Relaxed structures: W5Mo2

Films of W5Mo2 with (110) faces were cut to different thicknesses. Each has the bulk's composition, and bare surfaces. Indices refer to the conventional cell of the ordered crystal (C2/m). On the cubic axes of the simpler crystal in which Mo and W aren't told apart, (110) is of the type {431}. The in-plane lattice was held at the bulk's, and all atoms relaxed.

W5Mo2 (C2/m), relaxed in PBEsol (Quantum ESPRESSO):
{"group": "C2/m", "cell": {"a": 18.089, "b": 4.446, "c": 2.724, "beta": 95.76}, "sites": [["Mo", "4i", 0.1429, 0, 0.4286], ["W", "2a", 0, 0, 0], ["W", "4i", 0.0716, 0.5, 0.7126], ["W", "4i", 0.2144, 0.5, 0.1447]]}

The (110) surface of W5Mo2 (C2/m), 4.3 Å film, relaxed in PBEsol (Quantum ESPRESSO):
7
Lattice="2.7244 0 0 -0.907 9.2695 0 0 0 16.6984" pbc="T T F"
W 1.656 0.731 6.795
W -0.045 3.177 7.231
Mo 0.93 5.704 7.692
W 1.817 8.203 8.349
Mo 0.888 1.433 9.006
W 1.863 3.96 9.467
W 0.162 6.406 9.903

The (110) surface of W5Mo2 (C2/m), 8.6 Å film, relaxed in PBEsol (Quantum ESPRESSO):
14
Lattice="2.7244 0 0 -0.907 9.2695 0 0 0 21.0146" pbc="T T F"
W 1.74 0.804 6.698
W -0.04 3.232 7.199
Mo 0.935 5.696 7.782
W 1.829 8.177 8.308
Mo 0.923 1.424 8.98
W 1.818 3.932 9.56
W 0.01 6.439 10.198
W 0.9 8.902 10.816
W -0.001 2.139 11.454
Mo 0.894 4.647 12.034
W 1.805 7.164 12.706
Mo 0.882 0.375 13.233
W 1.857 2.839 13.816
W 0.077 5.267 14.317

The (110) surface of W5Mo2 (C2/m), 12.9 Å film, relaxed in PBEsol (Quantum ESPRESSO):
21
Lattice="2.7244 0 0 -0.907 9.2695 0 0 0 25.3308" pbc="T T F"
W 1.739 0.799 6.694
W -0.03 3.225 7.211
Mo 0.898 5.702 7.785
W 1.819 8.179 8.307
Mo 0.912 1.434 8.973
W 1.808 3.935 9.581
W 0.02 6.43 10.182
W 0.92 8.914 10.801
W -0.003 2.148 11.452
Mo 0.906 4.652 12.047
W 1.817 7.137 12.665
Mo 0.911 0.353 13.284
W 1.821 2.856 13.879
W -0.01 5.36 14.53
W 0.89 7.844 15.148
W 0.009 1.069 15.749
Mo 0.906 3.571 16.358
W 1.816 6.095 17.024
Mo 0.013 8.572 17.546
W 1.848 1.78 18.12
W 0.079 4.205 18.637
